Relaxed structures: PbSnO2

A uniaxial stress strained PbSnO2 along [001]. Positive strain is tensile. The atoms and the rest of the lattice relaxed, so that the only stress is the imposed one.

PbSnO2 (P4mm), -2% uniaxial strain along [001], relaxed in PBE+D3(BJ) (VASP):
{"group": "P4mm", "cell": {"a": 3.929, "c": 4.761}, "sites": [["O", "2c", 0, 0.5, 0.9852], ["Pb", "1b", 0.5, 0.5, 0.2618], ["Sn", "1a", 0, 0, 0.7679]]}

PbSnO2 (P4mm), -1% uniaxial strain along [001], relaxed in PBE+D3(BJ) (VASP):
{"group": "P4mm", "cell": {"a": 3.923, "c": 4.81}, "sites": [["O", "2c", 0, 0.5, 0.9855], ["Pb", "1b", 0.5, 0.5, 0.2597], ["Sn", "1a", 0, 0, 0.7693]]}

PbSnO2 (P4mm), +1% uniaxial strain along [001], relaxed in PBE+D3(BJ) (VASP):
{"group": "P4mm", "cell": {"a": 3.914, "c": 4.907}, "sites": [["O", "2c", 0, 0.5, 0.9861], ["Pb", "1b", 0.5, 0.5, 0.2557], ["Sn", "1a", 0, 0, 0.7721]]}

PbSnO2 (P4mm), +2% uniaxial strain along [001], relaxed in PBE+D3(BJ) (VASP):
{"group": "P4mm", "cell": {"a": 3.911, "c": 4.955}, "sites": [["O", "2c", 0, 0.5, 0.9864], ["Pb", "1b", 0.5, 0.5, 0.2536], ["Sn", "1a", 0, 0, 0.7736]]}

PbSnO2 (P4mm), +2% uniaxial strain along [001], other dimensions held, relaxed in PBE+D3(BJ) (VASP):
{"group": "P4mm", "cell": {"a": 3.919, "c": 4.955}, "sites": [["O", "2c", 0, 0.5, 0.9865], ["Pb", "1b", 0.5, 0.5, 0.253], ["Sn", "1a", 0, 0, 0.774]]}
